Relaxed structures: CuZn

In CuZn, every Cu atom was replaced by Ni, Pd, Ag or Au. Each began in the structure of CuZn, and the atoms and the lattice relaxed within its symmetry.

NiZn (R-3m), relaxed in LDA (VASP):
{"group": "R-3m", "cell": {"a": 2.571, "c": 11.815}, "sites": [["Ni", "3a", 0, 0, 0], ["Zn", "3b", 0, 0, 0.5]]}

PdZn (R-3m), relaxed in LDA (VASP):
{"group": "R-3m", "cell": {"a": 2.831, "c": 11.916}, "sites": [["Pd", "3a", 0, 0, 0], ["Zn", "3b", 0, 0, 0.5]]}

AgZn (R-3m), relaxed in LDA (VASP):
{"group": "R-3m", "cell": {"a": 2.808, "c": 13.039}, "sites": [["Ag", "3a", 0, 0, 0], ["Zn", "3b", 0, 0, 0.5]]}

AuZn (R-3m), unstable to distortion according to a learned potential, relaxed in LDA (VASP):
{"group": "R-3m", "cell": {"a": 2.871, "c": 12.787}, "sites": [["Au", "3a", 0, 0, 0], ["Zn", "3b", 0, 0, 0.5]]}

NiZn (R-3m), held on the lattice of CuZn, spin-polarized, relaxed in LDA (VASP):
{"group": "R-3m", "cell": {"a": 2.585, "c": 12.381}, "sites": [["Ni", "3a", 0, 0, 0], ["Zn", "3b", 0, 0, 0.5]]}
